Monoclinic Ga3Al3As2Sb4 from first principles

The starting structure is that of GaSb (F-43m), with 1/2 of the Ga replaced by Al and 1/3 of the Sb replaced by As in one ordered arrangement.

Method
The geometry is from PBEsol (VASP, 450 eV cutoff) under symmetry constraints. Values from the machine-learned potential PET-MAD-S 1.6 follow a separate relaxation.

Computing times, on virtual CPUs of a shared server
Method | k-points | One run
PBEsol (VASP) | 6×4×6 | not given
r2SCAN (GPAW) | 6×4×6 | 16 min on 8 CPUs
PET-MAD-S 1.6 | n/a | under 1 s on 1 CPU
One run is the wall time to compute the 12-atom cell from scratch, at fixed geometry with those k-points, plus any analysis of its bands, orbitals and charges, which differs between methods.

Properties
Property | PBEsol | PET-MAD-S 1.6
Formation energy (eV/atom) | −0.161 | −0.303
Bulk modulus (GPa) | n/a | 54

Stability
At 0 K, PET-MAD-S 1.6 finds no imaginary vibration in a supercell of 24 atoms.

Structure
Monoclinic, Cm (No. 8), with a = 22.000 Å, b = 4.239 Å, c = 7.339 Å, β = 109.4°
Al 2a (0.0053, 0, 0.991), 2a (0.8317, 0, 0.499), 2a (0.1699, 0, 0.521)
Ga 2a (0.5017, 0, 0.511), 2a (0.6639, 0, 0.983), 2a (0.3280, 0, 0.997)
As 2a (0.5430, 0, 0.871), 2a (0.2073, 0, 0.879)
Sb 2a (0.0433, 0, 0.378), 2a (0.7055, 0, 0.368), 2a (0.8751, 0, 0.878), 2a (0.3754, 0, 0.375)